Relaxed structures: VPd3

In VPd3, one Pd atom in 24 (site 2 of 2) was replaced by Fe or Sn. All runs used one cell of 32 atoms, in which the atoms and the lattice relaxed.

Fe substituting for Pd (site 2 of 2) in VPd3 (I4/mmm), 1 in 24, spin-polarized, relaxed in r2SCAN (doubtful):
{"group": "P-4m2", "cell": {"a": 7.742, "c": 7.741}, "sites": [["Fe", "1d", 0, 0, 0.5], ["Pd", "1a", 0, 0, 0], ["Pd", "1b", 0.5, 0.5, 0], ["Pd", "1c", 0.5, 0.5, 0.5], ["Pd", "2g", 0, 0.5, 0.5034], ["Pd", "2g", 0, 0.5, 0.9923], ["Pd", "4h", 0.2496, 0.2496, 0], ["Pd", "4i", 0.2478, 0.2478, 0.5], ["Pd", "4j", 0, 0.2416, 0.7477], ["Pd", "4k", 0.2495, 0.5, 0.2494], ["V", "4j", 0, 0.2505, 0.2518], ["V", "4k", 0.2506, 0.5, 0.7505]]}

Fe substituting for Pd (site 2 of 2) in VPd3 (I4/mmm), 1 in 24, spin-polarized, relaxed in PBEsol (doubtful):
{"group": "P-4m2", "cell": {"a": 7.616, "c": 7.696}, "sites": [["Fe", "1d", 0, 0, 0.5], ["Pd", "1a", 0, 0, 0], ["Pd", "1b", 0.5, 0.5, 0], ["Pd", "1c", 0.5, 0.5, 0.5], ["Pd", "2g", 0, 0.5, 0.5016], ["Pd", "2g", 0, 0.5, 0.9948], ["Pd", "4h", 0.2496, 0.2496, 0], ["Pd", "4i", 0.2475, 0.2475, 0.5], ["Pd", "4j", 0, 0.2428, 0.7461], ["Pd", "4k", 0.2504, 0.5, 0.2502], ["V", "4j", 0, 0.2495, 0.2529], ["V", "4k", 0.2502, 0.5, 0.7508]]}

Sn substituting for Pd (site 2 of 2) in VPd3 (I4/mmm), 1 in 24, spin-polarized, relaxed in r2SCAN:
{"group": "P-4m2", "cell": {"a": 7.72, "c": 7.891}, "sites": [["Pd", "1a", 0, 0, 0], ["Pd", "1b", 0.5, 0.5, 0], ["Pd", "1c", 0.5, 0.5, 0.5], ["Pd", "2g", 0, 0.5, 0.5003], ["Pd", "2g", 0, 0.5, 0.9924], ["Pd", "4h", 0.2506, 0.2506, 0], ["Pd", "4i", 0.2498, 0.2498, 0.5], ["Pd", "4j", 0, 0.2449, 0.7514], ["Pd", "4k", 0.25, 0.5, 0.2496], ["Sn", "1d", 0, 0, 0.5], ["V", "4j", 0, 0.2647, 0.2362], ["V", "4k", 0.2517, 0.5, 0.7496]]}

Sn substituting for Pd (site 2 of 2) in VPd3 (I4/mmm), 1 in 24, spin-polarized, relaxed in PBEsol:
{"group": "P-4m2", "cell": {"a": 7.618, "c": 7.841}, "sites": [["Pd", "1a", 0, 0, 0], ["Pd", "1b", 0.5, 0.5, 0], ["Pd", "1c", 0.5, 0.5, 0.5], ["Pd", "2g", 0, 0.5, 0.4998], ["Pd", "2g", 0, 0.5, 0.9959], ["Pd", "4h", 0.2507, 0.2507, 0], ["Pd", "4i", 0.25, 0.25, 0.5], ["Pd", "4j", 0, 0.2465, 0.7514], ["Pd", "4k", 0.2512, 0.5, 0.2495], ["Sn", "1d", 0, 0, 0.5], ["V", "4j", 0, 0.2652, 0.2356], ["V", "4k", 0.2503, 0.5, 0.7491]]}
